Magnetic moments of Na2Mn3SbO8 (P31c)

The starting structure is that of Li2Ni3SbO8 (P31c), with Ni replaced by Mn, and Li replaced by Na.

Method
VASP relaxed the atoms and the lattice in PBE+U, with PBE PAW potentials (O, Na_pv, Mn_pv, Sb), a 520 eV cutoff, Gaussian smearing of 0.05 eV, U = 3.9 eV on Mn d and 4×4×2 k-points along the computed cell's own vectors. r2SCAN was run once at that geometry, with no U, from the same starting spins. The spins are collinear and spin–orbit coupling is left out, so no moment has an orbital part. An atom's moment is the part within a sphere round it, so the atoms' moments needn't add up to the cell's. In a test, such moments on V to Ni lay typically 0.2 to 0.4 μB from measured ordered moments. In a test, a search of spin orders like the one below ended with antiparallel spins for three in four known antiferromagnets, and with parallel ones for seven in eight ferromagnets.

Computing times, on virtual CPUs of a shared Intel Xeon server
Method | k-points | Work | Runs | Total CPU time
PBE+U (VASP) | 4×4×2 | 1 cell of 28 atoms, relaxed | 4 | 85 min
r2SCAN (VASP) | 4×4×2 | 1 cell of 28 atoms, fixed geometry | 1 | 39 min
A total includes any relaxation, mostly from another method's geometry, and further runs for band edges, spin states, other properties or references, whose cells and meshes can differ.

The PBE+U formation energy is against the pure elements, each relaxed by the same method but with no U on Mn. It includes the fitted corrections of Wang et al. (2021) that the Materials Project uses: −0.687 eV for each O and −1.668 eV for each Mn. In a test on known compounds, such values lay typically 0.05 eV per atom from measured enthalpies, and over 0.18 in one case of ten. It doesn't show whether the crystal is stable against other compounds.

Structure
The crystal is trigonal (P31c). Its 28-atom cell in JSON:
{"lattice_angstrom": [[6.2473, 0.0, 0.0], [-3.1236, 5.4103, 0.0], [0.0, 0.0, 10.0843]], "species": ["O", "O", "O", "O", "O", "O", "O", "O", "O", "O", "O", "O", "O", "O", "O", "O", "Na", "Na", "Na", "Na", "Mn", "Mn", "Mn", "Mn", "Mn", "Mn", "Sb", "Sb"], "fractional": [[0.2204, 0.8621, 0.595], [0.058, 0.5971, 0.3517], [0.3333, 0.6667, 0.1298], [0.0, 0.0, 0.2699], [0.0, 0.0, 0.7699], [0.1379, 0.3582, 0.595], [0.5391, 0.942, 0.3517], [0.4029, 0.4609, 0.3517], [0.3582, 0.1379, 0.095], [0.6418, 0.7796, 0.595], [0.4609, 0.4029, 0.8517], [0.5971, 0.058, 0.8517], [0.6667, 0.3333, 0.6298], [0.7796, 0.6418, 0.095], [0.942, 0.5391, 0.8517], [0.8621, 0.2204, 0.095], [0.3333, 0.6667, 0.9022], [0.0, 0.0, 0.9806], [0.0, 0.0, 0.4806], [0.6667, 0.3333, 0.4022], [0.1998, 0.8548, 0.2149], [0.1452, 0.3449, 0.2149], [0.6551, 0.8002, 0.2149], [0.3449, 0.1452, 0.7149], [0.8002, 0.6551, 0.7149], [0.8548, 0.1998, 0.7149], [0.3333, 0.6667, 0.4867], [0.6667, 0.3333, 0.9867]]}

Spin moments in μB, in the same order of atoms:
PBE+U: 0.01 0.00 −0.08 −0.07 −0.07 0.01 0.00 0.00 0.01 0.01 0.00 0.00 −0.08 0.01 0.00 0.01 0.00 0.00 0.00 0.00 3.90 3.90 3.90 3.90 3.90 3.90 0.03 0.03
r2SCAN: 0.04 0.04 −0.02 −0.02 −0.02 0.04 0.04 0.04 0.04 0.04 0.04 0.04 −0.02 0.04 0.04 0.04 0.00 0.00 0.00 0.00 3.76 3.76 3.76 3.76 3.76 3.76 0.03 0.03

Results
Property | Method and value
Net spin moment of the 28-atom cell | PBE+U gives 24.00 μB, r2SCAN gives 24.00 μB
Formation energy | PBE+U gives −1.995 eV/atom
Volume | PBE+U gives 12.17 Å³ per atom

In PBE+U the state given has parallel spins, and a gap at the computed k-points. Its spins started with sizes of 5 μB on Mn. The crystal was first relaxed from a start with parallel spins, and two other patterns of signs were then tried at that geometry. The first state is the one given. The nearest other had antiparallel spins that cancel, and lay 4 meV per atom of Mn above it. So small a difference leaves the true order open. The relaxation kept the symmetry of the atoms and their starting spins. Any distortions of under 0.02 Å were then averaged out.